Crystal record: MgCu2SiSe4 (I-42m)

The starting structure is a calculated one from the Open Quantum Materials Database.

The geometry is from HSE06 (420 eV cutoff) under symmetry constraints. Values from r2SCAN, r2SCAN+SOC and the machine-learned potential PET-OMat-S follow a separate relaxation.

Computing times, on virtual CPUs of a shared Intel Xeon server
Method | k-points | One run
HSE06 | 6×6×6 | 2 min on 6 CPUs
r2SCAN | 6×6×6 | 2.2 min on 1 CPU
r2SCAN+SOC | 6×6×6 | 2.4 min on 4 CPUs
HISS | 3×3×3 | 2.4 min on 1 CPU
PET-OMat-S | n/a | under 1 s on 1 CPU
One run is the wall time to compute the 8-atom cell from scratch, at fixed geometry with those k-points, plus any analysis of its bands, orbitals and charges, which differs between methods. Semilocal runs correct the energies, forces and stresses of HISS for a coarse k-mesh, and a single run's time leaves them out.

The crystal is tetragonal (I-42m). Its primitive cell in fractional coordinates:
a, b, c = 6.801, 6.801, 6.801 Å; α, β, γ = 130.45°, 130.45°, 72.68°
Mg 0 0 0
Si 0.5 0.5 0
Cu 0.25 0.75 0.5
Cu 0.75 0.25 0.5
Se 0.147 0.6007 0
Se 0.3993 0.3993 0.5462
Se 0.6007 0.147 0
Se 0.853 0.853 0.4538

Mg has 4 Se at 2.60 Å; Cu has 4 Se at 2.44 Å; Si has 4 Se at 2.29 Å.

At 0 K, HSE06 finds no imaginary vibration at the zone centre.

Property | HSE06 | r2SCAN | r2SCAN+SOC | PET-OMat-S
Band gap (eV) | 2.01 | 1.24 | 1.20 | n/a
Formation energy (eV/atom) | −0.688 | −0.640 | −0.638 | −0.531
Volume per atom (Å³) | 22.24 | 21.93 | 21.93 | 22.47
Bulk modulus (GPa) | n/a | n/a | n/a | 61
Harmonic-mean electron mass (m_e) | n/a | 0.161 | 0.160 | n/a
Harmonic-mean hole mass (m_e) | n/a | 0.44 | 0.42 | n/a
Shear modulus (GPa) | n/a | n/a | n/a | 25

In HSE06 the gap is direct. The hybrid HISS in a DFT program disagrees on the band gap, giving 2.62 eV.

A sample of this composition has been made, with a cell that fits Pmn21 (Liu et al., 2013).